Relaxed structures: Ba3N

In Ba3N, one Ba atom in 18 was replaced by Sr, Y or La. All runs used one cell of 24 atoms, in which the atoms and the lattice relaxed.

Ba3N (P63/mcm), relaxed in PBEsol (Quantum ESPRESSO):
{"group": "P6_3/mcm", "cell": {"a": 7.553, "c": 6.923}, "sites": [["Ba", "6g", 0, 0.2726, 0.25], ["N", "2b", 0, 0, 0]]}

Ba3N (P63/mcm), relaxed in BLYP (SIESTA):
{"group": "P6_3/mcm", "cell": {"a": 7.588, "c": 7.146}, "sites": [["Ba", "6g", 0, 0.2778, 0.25], ["N", "2b", 0, 0, 0]]}

Sr substituting for Ba in Ba3N (P63/mcm), 1 in 18, relaxed in PBEsol (Quantum ESPRESSO):
24
Lattice="7.5315 0.0593 6.8906 -3.7562 6.5059 6.9381 -3.8171 -6.4929 6.8906" pbc="T T T"
N -0.015 0.027 3.442
Ba -2.768 -4.726 5.16
Ba 1.003 -1.736 5.184
Ba 5.477 0.034 5.16
Ba -2.091 0.073 5.166
Ba 0.983 1.847 5.166
Sr -2.767 4.793 5.223
N -0.029 0.05 6.9
N -3.739 6.476 6.914
Ba -1.054 -1.741 8.623
Ba 2.035 0.042 8.623
Ba -1.051 1.821 8.637
N -0.022 0.037 10.36
Ba 1.005 -1.741 12.081
Ba -2.081 0.03 12.1
Ba 1.015 1.817 12.1
N -0.019 0.033 13.828
Ba 2.691 -4.661 15.484
Ba -5.512 0.002 15.541
Ba -1.043 1.807 15.547
Ba 2.754 4.775 15.541
Ba -1.032 -1.759 15.568
Ba 2.04 0.014 15.568
N -0.014 0.024 17.294

Sr substituting for Ba in Ba3N (P63/mcm), 1 in 18, relaxed in BLYP (SIESTA):
24
Lattice="7.5836 0.0355 7.1249 -3.7586 6.51 7.1257 -3.8225 -6.5498 7.1249" pbc="T T T"
N -0.01 0.018 3.551
Ba -2.759 -4.735 5.343
Ba 1.035 -1.792 5.336
Ba 5.481 0.022 5.343
Ba -2.133 0.054 5.334
Ba 1.02 1.875 5.334
Sr -2.749 4.761 5.352
N -0.014 0.025 7.118
N -3.741 6.48 7.103
Ba -1.051 -1.826 8.896
Ba 2.107 -0.003 8.896
Ba -1.054 1.825 8.907
N 0.005 -0.009 10.688
Ba 1.054 -1.825 12.471
Ba -2.107 -0.014 12.481
Ba 1.065 1.818 12.481
N 0.008 -0.015 14.265
Ba 2.716 -4.705 16.028
Ba -5.466 -0.057 16.004
Ba -1.035 1.792 16.032
Ba 2.783 4.705 16.004
Ba -1.026 -1.858 16.068
Ba 2.122 -0.041 16.068
N 0.02 -0.035 17.84

Y substituting for Ba in Ba3N (P63/mcm), 1 in 18, relaxed in PBEsol (Quantum ESPRESSO):
24
Lattice="7.5379 0.1001 6.8535 -3.6835 6.3801 6.8545 -3.8557 -6.478 6.8535" pbc="T T T"
N -0.021 0.036 3.36
Ba -2.775 -4.608 5.134
Ba 0.983 -1.702 5.114
Ba -2.113 0.136 5.095
Ba 5.378 0.099 5.134
Ba 0.939 1.898 5.095
N -3.564 6.174 6.729
N -0.039 0.067 6.826
Ba -1.042 -1.755 8.536
Ba 2.041 0.025 8.536
Ba -1.04 1.801 8.581
N -0.015 0.026 10.298
Ba 1.011 -1.752 12.001
Ba -2.082 -0.002 12.043
Ba 1.043 1.802 12.043
N 0.013 -0.023 13.778
Ba 2.689 -4.658 15.352
Ba -5.419 -0.133 15.376
Ba 2.825 4.626 15.376
Ba -0.976 -1.895 15.499
Ba 2.129 -0.102 15.499
Ba -0.978 1.694 15.465
N 0.126 -0.218 17.279
Y 0.871 -1.509 18.868

Y substituting for Ba in Ba3N (P63/mcm), 1 in 18, relaxed in BLYP (SIESTA):
24
Lattice="7.5996 0.1046 7.078 -3.7147 6.434 7.0836 -3.8904 -6.5292 7.078" pbc="T T T"
N -0.025 0.043 3.477
Ba -2.803 -4.591 5.303
Ba 1 -1.732 5.277
Ba -2.171 0.132 5.28
Ba 5.377 0.132 5.303
Ba 0.972 1.946 5.28
N -3.58 6.201 6.955
N -0.038 0.065 7.056
Ba -1.048 -1.827 8.821
Ba 2.107 -0.006 8.821
Ba -1.053 1.824 8.857
N -0.009 0.016 10.635
Ba 1.029 -1.783 12.411
Ba -2.135 0.015 12.426
Ba 1.054 1.857 12.426
N 0.005 -0.008 14.227
Ba 2.692 -4.663 15.896
Ba -5.43 -0.134 15.871
Ba -1.008 1.747 15.943
Ba 2.831 4.636 15.871
Ba -1.012 -1.929 16.019
Ba 2.177 -0.088 16.019
N 0.127 -0.22 17.842
Y 0.874 -1.514 19.48

La substituting for Ba in Ba3N (P63/mcm), 1 in 18, relaxed in PBEsol (Quantum ESPRESSO):
24
Lattice="7.5362 0.0808 6.8648 -3.7347 6.4686 6.9047 -3.838 -6.4862 6.8648" pbc="T T T"
N -0.019 0.033 3.384
Ba -2.766 -4.603 5.14
Ba 0.991 -1.717 5.14
Ba -2.1 0.099 5.127
Ba 5.37 0.094 5.14
Ba 0.964 1.868 5.127
N -3.63 6.287 6.799
N -0.036 0.063 6.858
Ba -1.052 -1.741 8.577
Ba 2.033 0.04 8.577
Ba -1.051 1.821 8.603
N -0.03 0.053 10.331
Ba 0.994 -1.722 12.047
Ba -2.098 0.044 12.069
Ba 1.011 1.839 12.069
N -0.017 0.03 13.812
Ba 2.693 -4.664 15.397
Ba -1.032 -1.82 15.516
Ba -5.459 -0.032 15.474
Ba 2.092 -0.016 15.516
Ba -1.022 1.77 15.506
Ba 2.757 4.712 15.474
N 0.078 -0.135 17.314
La 0.873 -1.511 18.935

La substituting for Ba in Ba3N (P63/mcm), 1 in 18, relaxed in BLYP (SIESTA):
24
Lattice="7.6008 0.0663 7.0982 -3.7543 6.5026 7.1118 -3.8578 -6.5494 7.0982" pbc="T T T"
N -0.017 0.03 3.498
Ba -2.778 -4.589 5.32
Ba 1.019 -1.764 5.303
Ba -2.148 0.08 5.307
Ba 5.363 0.111 5.32
Ba 1.004 1.9 5.307
N -3.64 6.304 7.006
N -0.024 0.041 7.085
Ba -1.05 -1.825 8.858
Ba 2.106 -0.003 8.858
Ba -1.056 1.828 8.878
N -0.012 0.021 10.665
Ba 1.032 -1.787 12.445
Ba -2.133 0.032 12.455
Ba 1.039 1.864 12.455
N -0.002 0.004 14.261
Ba 2.715 -4.702 15.951
Ba -1.042 -1.896 16.026
Ba -5.444 -0.066 15.958
Ba 2.163 -0.046 16.026
Ba -1.028 1.781 15.997
Ba 2.779 4.681 15.958
N 0.103 -0.179 17.872
La 0.911 -1.578 19.544
